Relaxed structures: InBO3

One point defect at a time was put into InBO3: B vacancy; In vacancy. The perfect cell has 40 atoms. Its lattice was held, and the atoms relaxed.

A neutral B vacancy in InBO3 (R-3c), 40-atom cell, spin-polarized, relaxed in r2SCAN (VASP):
{"group": "R32", "cell": {"a": 9.701, "c": 15.512}, "sites": [["B", "3a", 0, 0, 0], ["B", "9d", 0, 0.5013, 0], ["B", "9e", 0, 0.5024, 0.5], ["In", "6c", 0, 0, 0.2489], ["In", "18f", 0.0047, 0.5002, 0.2514], ["O", "9d", 0, 0.1425, 0], ["O", "9d", 0, 0.6432, 0], ["O", "9e", 0, 0.3597, 0.5], ["O", "9e", 0, 0.863, 0.5], ["O", "18f", 0.0218, 0.8303, 0.8339], ["O", "18f", 0.0259, 0.1919, 0.3312]]}

A neutral B vacancy in InBO3 (R-3c), 40-atom cell, spin-polarized, relaxed in PBEsol (VASP):
{"group": "R32", "cell": {"a": 9.712, "c": 15.446}, "sites": [["B", "3a", 0, 0, 0], ["B", "9d", 0, 0.5012, 0], ["B", "9e", 0, 0.502, 0.5], ["In", "6c", 0, 0, 0.2491], ["In", "18f", 0.0049, 0.5009, 0.2511], ["O", "9d", 0, 0.1428, 0], ["O", "9d", 0, 0.6433, 0], ["O", "9e", 0, 0.3591, 0.5], ["O", "9e", 0, 0.8627, 0.5], ["O", "18f", 0.022, 0.8308, 0.8338], ["O", "18f", 0.0256, 0.1916, 0.3313]]}

A neutral In vacancy in InBO3 (R-3c), 40-atom cell, spin-polarized, relaxed in r2SCAN (VASP):
{"group": "R-3", "cell": {"a": 9.701, "c": 15.512}, "sites": [["B", "6c", 0, 0, 0.2499], ["B", "18f", 0.0002, 0.5017, 0.2507], ["In", "3a", 0, 0, 0], ["In", "9d", 0, 0.5, 0.5], ["In", "9e", 0, 0.5, 0], ["O", "18f", 0, 0.6427, 0.249], ["O", "18f", 0.0001, 0.8579, 0.751], ["O", "18f", 0.0252, 0.8356, 0.0844], ["O", "18f", 0.0262, 0.1981, 0.5904]]}

A neutral In vacancy in InBO3 (R-3c), 40-atom cell, spin-polarized, relaxed in PBEsol (VASP):
{"group": "R-3", "cell": {"a": 9.712, "c": 15.446}, "sites": [["B", "6c", 0, 0, 0.2496], ["B", "18f", 0.0003, 0.5007, 0.2512], ["In", "3a", 0, 0, 0], ["In", "9d", 0, 0.5, 0.5], ["In", "9e", 0, 0.5, 0], ["O", "18f", 0.0001, 0.6423, 0.2486], ["O", "18f", 0.0002, 0.1423, 0.2486], ["O", "18f", 0.0244, 0.8356, 0.0844], ["O", "18f", 0.026, 0.1974, 0.5917]]}
